Relaxed structures: MgYAl4

The outermost plane of Mg on both faces of a (100) film of MgYAl4 was replaced by Zn, Ag or Cd. The film has 24 atoms in its cell. They relaxed, at the in-plane lattice that an earlier step gave it.

A (100) film of MgYAl4, about 9 Å thick ({11-20} on the underlying hexagonal axes), relaxed in PBEsol:
24
Lattice="6.4479 0 0 0 8.0966 0 0 0 19.712" pbc="T T F"
Al 1.787 1.369 6.434
Al 4.661 1.369 6.434
Mg 0 4.048 6.356
Al 1.787 6.728 6.434
Al 4.661 6.728 6.434
Y 3.224 4.048 6.576
Y 0 0 8.699
Mg 3.224 0 8.713
Al 1.439 2.721 8.723
Al 5.008 2.721 8.723
Al 1.439 5.376 8.723
Al 5.008 5.376 8.723
Al 1.784 1.328 10.989
Al 4.663 1.328 10.989
Mg 0 4.048 10.999
Y 3.224 4.048 11.013
Al 1.784 6.769 10.989
Al 4.663 6.769 10.989
Y 0 0 13.136
Al 1.437 2.68 13.279
Al 5.011 2.68 13.279
Al 1.437 5.417 13.279
Al 5.011 5.417 13.279
Mg 3.224 0 13.356

A (100) film of MgYAl4, about 9 Å thick ({11-20} on the underlying hexagonal axes), with Zn for the outermost Mg, relaxed in PBEsol:
24
Lattice="6.4479 0 0 0 8.0966 0 0 0 19.9995" pbc="T T F"
Al 1.76 1.374 6.594
Al 4.688 1.374 6.594
Al 1.76 6.722 6.594
Al 4.688 6.722 6.594
Zn 0 4.048 6.736
Y 3.224 4.048 6.701
Y 0 0 8.867
Mg 3.224 0 8.859
Al 1.422 2.725 8.86
Al 5.026 2.725 8.86
Al 1.422 5.372 8.86
Al 5.026 5.372 8.86
Al 1.802 1.324 11.14
Al 4.646 1.324 11.14
Mg 0 4.048 11.14
Y 3.224 4.048 11.133
Al 1.802 6.773 11.14
Al 4.646 6.773 11.14
Y 0 0 13.298
Zn 3.224 0 13.264
Al 1.464 2.674 13.405
Al 4.984 2.674 13.405
Al 1.464 5.422 13.405
Al 4.984 5.422 13.405

A (100) film of MgYAl4, about 9 Å thick ({11-20} on the underlying hexagonal axes), with Ag for the outermost Mg, relaxed in PBEsol:
24
Lattice="6.4479 0 0 0 8.0966 0 0 0 19.9995" pbc="T T F"
Al 1.766 1.374 6.554
Al 4.681 1.374 6.554
Y 3.224 4.048 6.607
Al 1.766 6.722 6.554
Al 4.681 6.722 6.554
Ag 0 4.048 7.076
Y 0 0 8.759
Mg 3.224 0 8.915
Al 1.678 2.683 8.868
Al 4.77 2.683 8.868
Al 1.678 5.413 8.868
Al 4.77 5.413 8.868
Al 1.546 1.365 11.131
Al 4.902 1.365 11.131
Mg 0 4.048 11.084
Al 1.546 6.732 11.131
Al 4.902 6.732 11.131
Y 3.224 4.048 11.24
Ag 3.224 0 12.924
Y 0 0 13.392
Al 1.457 2.674 13.445
Al 4.99 2.674 13.445
Al 1.457 5.423 13.445
Al 4.99 5.423 13.445

A (100) film of MgYAl4, about 9 Å thick ({11-20} on the underlying hexagonal axes), with Cd for the outermost Mg, relaxed in PBEsol:
24
Lattice="6.4479 0 0 0 8.0966 0 0 0 19.9995" pbc="T T F"
Cd 0 4.048 6.452
Al 1.792 1.362 6.594
Al 4.656 1.362 6.594
Al 1.792 6.735 6.594
Al 4.656 6.735 6.594
Y 3.224 4.048 6.709
Y 0 0 8.853
Mg 3.224 0 8.879
Al 1.431 2.722 8.863
Al 5.016 2.722 8.863
Al 1.431 5.375 8.863
Al 5.016 5.375 8.863
Al 1.793 1.326 11.136
Al 4.655 1.326 11.136
Mg 0 4.048 11.121
Y 3.224 4.048 11.147
Al 1.793 6.77 11.136
Al 4.655 6.77 11.136
Y 0 0 13.29
Al 1.432 2.686 13.405
Al 5.016 2.686 13.405
Al 1.432 5.41 13.405
Al 5.016 5.41 13.405
Cd 3.224 0 13.547
